Relaxed structures: SrCaMgAl7

Hydrostatic pressure was applied to SrCaMgAl7. The atoms and the lattice relaxed at each pressure.

SrCaMgAl7 (P-4m2), at 2 GPa, relaxed in r2SCAN (VASP):
{"group": "P-4m2", "cell": {"a": 4.343, "c": 22.737}, "sites": [["Al", "1a", 0, 0, 0], ["Al", "1b", 0.5, 0.5, 0], ["Al", "1c", 0.5, 0.5, 0.5], ["Al", "1d", 0, 0, 0.5], ["Al", "2f", 0.5, 0.5, 0.2479], ["Al", "2g", 0, 0.5, 0.0667], ["Al", "2g", 0, 0.5, 0.1776], ["Al", "2g", 0, 0.5, 0.5673], ["Al", "2g", 0, 0.5, 0.681], ["Ca", "2g", 0, 0.5, 0.8795], ["Mg", "2e", 0, 0, 0.2478], ["Sr", "2g", 0, 0.5, 0.3769]]}

SrCaMgAl7 (P-4m2), at 2 GPa, relaxed in PBEsol (GPAW):
{"group": "P-4m2", "cell": {"a": 4.311, "c": 22.757}, "sites": [["Al", "1a", 0, 0, 0], ["Al", "1b", 0.5, 0.5, 0], ["Al", "1c", 0.5, 0.5, 0.5], ["Al", "1d", 0, 0, 0.5], ["Al", "2f", 0.5, 0.5, 0.2481], ["Al", "2g", 0, 0.5, 0.0671], ["Al", "2g", 0, 0.5, 0.1774], ["Al", "2g", 0, 0.5, 0.5676], ["Al", "2g", 0, 0.5, 0.6804], ["Ca", "2g", 0, 0.5, 0.8797], ["Mg", "2e", 0, 0, 0.2481], ["Sr", "2g", 0, 0.5, 0.3773]]}

SrCaMgAl7 (P-4m2), at 4 GPa, relaxed in r2SCAN (VASP):
{"group": "P-4m2", "cell": {"a": 4.295, "c": 22.57}, "sites": [["Al", "1a", 0, 0, 0], ["Al", "1b", 0.5, 0.5, 0], ["Al", "1c", 0.5, 0.5, 0.5], ["Al", "1d", 0, 0, 0.5], ["Al", "2f", 0.5, 0.5, 0.2479], ["Al", "2g", 0, 0.5, 0.0669], ["Al", "2g", 0, 0.5, 0.1775], ["Al", "2g", 0, 0.5, 0.5675], ["Al", "2g", 0, 0.5, 0.6809], ["Ca", "2g", 0, 0.5, 0.8794], ["Mg", "2e", 0, 0, 0.2478], ["Sr", "2g", 0, 0.5, 0.3768]]}

SrCaMgAl7 (P-4m2), at 4 GPa, relaxed in PBEsol (GPAW):
{"group": "P-4m2", "cell": {"a": 4.261, "c": 22.599}, "sites": [["Al", "1a", 0, 0, 0], ["Al", "1b", 0.5, 0.5, 0], ["Al", "1c", 0.5, 0.5, 0.5], ["Al", "1d", 0, 0, 0.5], ["Al", "2f", 0.5, 0.5, 0.2481], ["Al", "2g", 0, 0.5, 0.0674], ["Al", "2g", 0, 0.5, 0.1773], ["Al", "2g", 0, 0.5, 0.5679], ["Al", "2g", 0, 0.5, 0.6804], ["Ca", "2g", 0, 0.5, 0.8795], ["Mg", "2e", 0, 0, 0.2481], ["Sr", "2g", 0, 0.5, 0.3772]]}

SrCaMgAl7 (P-4m2), at 6 GPa, relaxed in r2SCAN (VASP):
{"group": "P-4m2", "cell": {"a": 4.252, "c": 22.425}, "sites": [["Al", "1a", 0, 0, 0], ["Al", "1b", 0.5, 0.5, 0], ["Al", "1c", 0.5, 0.5, 0.5], ["Al", "1d", 0, 0, 0.5], ["Al", "2f", 0.5, 0.5, 0.2478], ["Al", "2g", 0, 0.5, 0.0671], ["Al", "2g", 0, 0.5, 0.1774], ["Al", "2g", 0, 0.5, 0.5678], ["Al", "2g", 0, 0.5, 0.6809], ["Ca", "2g", 0, 0.5, 0.8793], ["Mg", "2e", 0, 0, 0.2478], ["Sr", "2g", 0, 0.5, 0.3767]]}

SrCaMgAl7 (P-4m2), at 6 GPa, relaxed in PBEsol (GPAW):
{"group": "P-4m2", "cell": {"a": 4.217, "c": 22.46}, "sites": [["Al", "1a", 0, 0, 0], ["Al", "1b", 0.5, 0.5, 0], ["Al", "1c", 0.5, 0.5, 0.5], ["Al", "1d", 0, 0, 0.5], ["Al", "2f", 0.5, 0.5, 0.2481], ["Al", "2g", 0, 0.5, 0.0676], ["Al", "2g", 0, 0.5, 0.1772], ["Al", "2g", 0, 0.5, 0.5682], ["Al", "2g", 0, 0.5, 0.6803], ["Ca", "2g", 0, 0.5, 0.8794], ["Mg", "2e", 0, 0, 0.248], ["Sr", "2g", 0, 0.5, 0.3771]]}

SrCaMgAl7 (P-4m2), at 8 GPa, relaxed in r2SCAN (VASP):
{"group": "P-4m2", "cell": {"a": 4.212, "c": 22.296}, "sites": [["Al", "1a", 0, 0, 0], ["Al", "1b", 0.5, 0.5, 0], ["Al", "1c", 0.5, 0.5, 0.5], ["Al", "1d", 0, 0, 0.5], ["Al", "2f", 0.5, 0.5, 0.2478], ["Al", "2g", 0, 0.5, 0.0673], ["Al", "2g", 0, 0.5, 0.1774], ["Al", "2g", 0, 0.5, 0.568], ["Al", "2g", 0, 0.5, 0.6808], ["Ca", "2g", 0, 0.5, 0.8793], ["Mg", "2e", 0, 0, 0.2478], ["Sr", "2g", 0, 0.5, 0.3766]]}

SrCaMgAl7 (P-4m2), at 8 GPa, relaxed in PBEsol (GPAW):
{"group": "P-4m2", "cell": {"a": 4.177, "c": 22.338}, "sites": [["Al", "1a", 0, 0, 0], ["Al", "1b", 0.5, 0.5, 0], ["Al", "1c", 0.5, 0.5, 0.5], ["Al", "1d", 0, 0, 0.5], ["Al", "2f", 0.5, 0.5, 0.2481], ["Al", "2g", 0, 0.5, 0.0679], ["Al", "2g", 0, 0.5, 0.1772], ["Al", "2g", 0, 0.5, 0.5684], ["Al", "2g", 0, 0.5, 0.6802], ["Ca", "2g", 0, 0.5, 0.8794], ["Mg", "2e", 0, 0, 0.248], ["Sr", "2g", 0, 0.5, 0.377]]}
